Orthorhombic Ba2SeS2 from first principles

This crystal was derived from Ba2Se3 (Cmc21) by replacing 66.7% of the Se by S in an ordered pattern.

Method
The geometry is from r2SCAN (our DFT code, 500 eV cutoff) under symmetry constraints. Single-point runs followed with the hybrid HSE06 (our DFT code). Values from PBEsol (our DFT code) follow a separate relaxation.

Computing times, on virtual CPUs of a shared Intel Xeon server
Method | k-points | One run
r2SCAN (our DFT code) | 4×4×3 | 97 s on 1 CPU
PBEsol (our DFT code) | 4×4×3 | 57 s on 1 CPU
r2SCAN+D4 (our DFT code) | 4×4×3 | 58 s on 1 CPU
MS1 (VASP) | 4×4×3 | not given
HSE06 (our DFT code) | 2×2×2 | 70 s on 1 CPU
DD-r2SCANH (VASP) | 2×2×2 | not given
One run is the wall time to compute the 10-atom cell from scratch, at fixed geometry with those k-points, plus any analysis of its bands, orbitals and charges, which differs between methods. One run of DD-r2SCANH (VASP) leaves out the run for its permittivity.

The formation energy's elemental references include the S8 molecule.

Structure
data_Ba2SeS2
_symmetry_space_group_name_H-M 'Cmc21'
_symmetry_Int_Tables_number 36
_cell_length_a 8.35
_cell_length_b 8.901
_cell_length_c 8.243
_cell_angle_alpha 90
_cell_angle_beta 90
_cell_angle_gamma 90
loop_
_atom_site_label
_atom_site_fract_x
_atom_site_fract_y
_atom_site_fract_z
S1 0 0.1 0.6845
S2 0 0.2981 0.2511
Se1 0 0.5578 0.2708
Ba1 0.2665 0.3564 0.4997

Properties
Property | Method and value
Band gap (eV) | r2SCAN gives 2.15, HSE06 gives 2.62, PBEsol gives 1.56
Formation energy (eV/atom) | r2SCAN gives −1.869, PBEsol gives −1.656
Volume per atom (Å³) | r2SCAN gives 30.63, PBEsol gives 28.95
Mean static permittivity | r2SCAN gives 17.8, PBEsol gives 20.2
Bulk modulus (GPa) | PBEsol gives 41
Harmonic-mean electron mass (m_e) | PBEsol gives 0.500

In r2SCAN the valence edge is mainly S p; the conduction edge is mainly Ba d.

Stability
At 0 K, r2SCAN finds no imaginary vibration at the zone centre. Its r2SCAN energy of mixing from Ba2Se3 and Ba2S3 in the Cmc21 structure is +4 meV/atom.